Relaxed structures: Ge2Si3O10

Biaxial strain was applied to Ge2Si3O10 in the (001) plane. Positive strain is tensile. Indices refer to the conventional cell of the ordered crystal (C2). The atoms and the rest of the lattice relaxed, so that the only stress is the imposed one.

Ge2Si3O10 (C2), -0.5% biaxial strain in the (001) plane, relaxed in PBE (Quantum ESPRESSO):
{"group": "C2", "cell": {"a": 10.509, "b": 10.214, "c": 7.898, "beta": 130.09}, "sites": [["Ge", "4c", 0.1729, 0.5941, 0.5425], ["O", "2b", 0, 0.5276, 0.5], ["O", "2b", 0, 0.9063, 0.5], ["O", "4c", 0.0305, 0.9452, 0.8591], ["O", "4c", 0.1229, 0.7346, 0.3837], ["O", "4c", 0.1642, 0.1291, 0.173], ["O", "4c", 0.2363, 0.4722, 0.4535], ["Si", "2a", 0, 0.0372, 0], ["Si", "4c", 0.0891, 0.8893, 0.3942]]}

Ge2Si3O10 (C2), +0.5% biaxial strain in the (001) plane, relaxed in PBE (Quantum ESPRESSO):
{"group": "C2", "cell": {"a": 10.614, "b": 10.317, "c": 7.946, "beta": 130.16}, "sites": [["Ge", "4c", 0.1743, 0.5943, 0.5478], ["O", "2b", 0, 0.5298, 0.5], ["O", "2b", 0, 0.9132, 0.5], ["O", "4c", 0.0255, 0.9403, 0.8549], ["O", "4c", 0.13, 0.738, 0.4019], ["O", "4c", 0.1637, 0.1221, 0.1672], ["O", "4c", 0.2363, 0.4767, 0.4531], ["Si", "2a", 0, 0.0309, 0], ["Si", "4c", 0.0925, 0.8916, 0.4011]]}

Ge2Si3O10 (C2), +1% biaxial strain in the (001) plane, relaxed in PBE (Quantum ESPRESSO):
{"group": "C2", "cell": {"a": 10.667, "b": 10.368, "c": 7.968, "beta": 130.19}, "sites": [["Ge", "4c", 0.1752, 0.5945, 0.5507], ["O", "2b", 0, 0.5314, 0.5], ["O", "2b", 0, 0.9163, 0.5], ["O", "4c", 0.0228, 0.9376, 0.8526], ["O", "4c", 0.1344, 0.74, 0.4121], ["O", "4c", 0.1634, 0.1183, 0.164], ["O", "4c", 0.2364, 0.4793, 0.4529], ["Si", "2a", 0, 0.0275, 0], ["Si", "4c", 0.0944, 0.8928, 0.4047]]}

Ge2Si3O10 (C2), +1% biaxial strain in the (001) plane, other dimensions held, relaxed in PBE (Quantum ESPRESSO):
{"group": "C2", "cell": {"a": 10.667, "b": 10.368, "c": 7.955, "beta": 130.41}, "sites": [["Ge", "4c", 0.1742, 0.5942, 0.5482], ["O", "2b", 0, 0.5309, 0.5], ["O", "2b", 0, 0.9149, 0.5], ["O", "4c", 0.024, 0.9389, 0.8537], ["O", "4c", 0.1321, 0.7393, 0.4076], ["O", "4c", 0.1635, 0.1199, 0.1658], ["O", "4c", 0.2357, 0.4781, 0.4517], ["Si", "2a", 0, 0.0289, 0], ["Si", "4c", 0.0938, 0.8923, 0.4038]]}
